Relaxed structures: Ag

In pure Ag, a fraction x of the Ag atoms was replaced by Sb. Every composition used one cell of 4 atoms, and the atoms and the lattice relaxed.

AgSb (P4/mmm), relaxed in PBE:
{"group": "P4/mmm", "cell": {"a": 3.256, "c": 4.325}, "sites": [["Ag", "1d", 0.5, 0.5, 0.5], ["Sb", "1a", 0, 0, 0]]}

AgSb3 (Pm-3m), unstable to distortion according to a learned potential, relaxed in PBE:
{"group": "Pm-3m", "cell": {"a": 4.682}, "sites": [["Ag", "1b", 0.5, 0.5, 0.5], ["Sb", "3d", 0, 0, 0.5]]}

Sb (Fm-3m), relaxed in PBE:
{"group": "Fm-3m", "cell": {"a": 4.793}, "sites": [["Sb", "4a", 0, 0, 0]]}
